Relaxed structures: Li3Cu2O4

One point defect at a time was put into Li3Cu2O4: O vacancy (site 2 of 2); N interstitial. The perfect cell has 27 atoms. Its lattice was held, and the atoms relaxed.

A neutral N interstitial in Li3Cu2O4 (C2/m), 27-atom cell, spin-polarized, relaxed in PBEsol (VASP):
28
Lattice="-4.9564 -4.1458 -0.0463 -4.9564 4.1458 -0.0463 3.3662 0 -6.3243" pbc="T T T"
Li 1.503 -1.25 -5.814
Li -3.393 -0.069 -5.67
Li -3.415 -2.757 -5.452
O 0.158 0.001 -5.521
O -4.828 -1.375 -5.266
O -4.544 1.47 -5.245
Cu -0.869 -1.351 -4.776
Cu -5.839 0.126 -4.805
Cu -0.845 1.242 -4.599
N -2.32 3.274 -4.362
O -2.124 -0.091 -4.3
O -2.012 -2.659 -4.166
O -1.931 2.31 -3.604
Li -3.683 1.355 -3.483
Li -3.092 -1.321 -3.077
Li -8.106 0.155 -2.894
O -4.464 0.042 -2.326
O -4.424 2.792 -2.259
O -4.372 -2.716 -2.165
Cu -5.661 1.418 -1.843
Cu -5.568 -1.34 -1.697
Cu -0.616 0.042 -1.697
O -1.887 -1.317 -1.361
O -6.838 0.017 -1.283
Li -3.129 0.145 -1.041
O -1.673 1.414 -0.969
Li -3.134 -2.706 -0.776
Li -3.156 2.695 -0.843
